Crystal record: Sc8AlInSe2S4 (C2/m)

This crystal was derived from Sc4GaSeS2 (P2/m) by replacing Ga by In, then replacing 50% of the In by Al in an ordered pattern.

Method
The DFT code relaxed the cell in r2SCAN, with the DFT code's soft PAW datasets, plane waves to 500 eV, Gaussian smearing of 0.1 eV. A copy was also relaxed with the hybrid HSE06 and PBEsol.

Computing times, on virtual CPUs of a shared Intel Xeon server
Method | k-points | One run
r2SCAN | 6×6×6 | 3.7 min on 2 CPUs
PBEsol | 6×6×6 | 4 min on 1 CPU
r2SCAN+SOC | 6×6×6 | 7.2 min on 6 CPUs
HSE06 | 6×6×6 | 1.9 min on 16 CPUs
HISS | 6×6×6 | 2 min on 16 CPUs
One run is the wall time to compute the 16-atom cell from scratch, at fixed geometry with those k-points, plus any analysis of its bands, orbitals and charges, which differs between methods.

The formation energy's elemental references include the S8 molecule. HSE06 tends to make a metal's bands too wide and its moments too large, so a GGA is often nearer to measurement. The density of states is a broadened average over interpolated bands, and can be 20% or more from the value at the Fermi level itself.

Properties
Property | r2SCAN | HSE06 | PBEsol
Formation energy (eV/atom) | −1.564 | −1.492 | −1.453
Volume per atom (Å³) | 19.77 | 19.61 | 18.99
Bulk modulus (GPa) | n/a | n/a | 89
Density of states within 0.4 eV of E_F (states/eV per atom) | 0.44 | 0.34 | 0.49
Shear modulus (GPa) | n/a | n/a | 45
Debye temperature from elasticity (K) | n/a | n/a | 403

It has no band gap in r2SCAN, and the states at the Fermi level are mainly Sc d. It has none in HSE06 or HISS either.

Stability
At 0 K, the machine-learned potential PET-OMAD-S finds no imaginary vibration at the zone centre.

Structure
The crystal is monoclinic (C2/m). Its primitive cell in extended XYZ format, in Å:
16
Lattice="0 -7.3868 0 6.6862 -3.6934 0.0116 -2.1257 3.6934 6.4015" pbc="T T T"
S -1.063 1.847 3.201
S -1.063 -1.847 3.201
S 2.28 0 3.207
S 2.28 -3.693 3.207
Sc 0.077 0 4.674
Sc 0.027 -3.693 4.72
Sc 4.483 -7.387 1.739
Sc 4.534 -3.693 1.694
Sc 1.182 -5.57 1.735
Sc 1.182 -1.817 1.735
Sc 3.378 -5.57 4.678
Sc 3.378 -1.817 4.678
Al 0 0 0
In 0 -3.693 0
Se 3.343 -5.54 0.006
Se 3.343 -1.847 0.006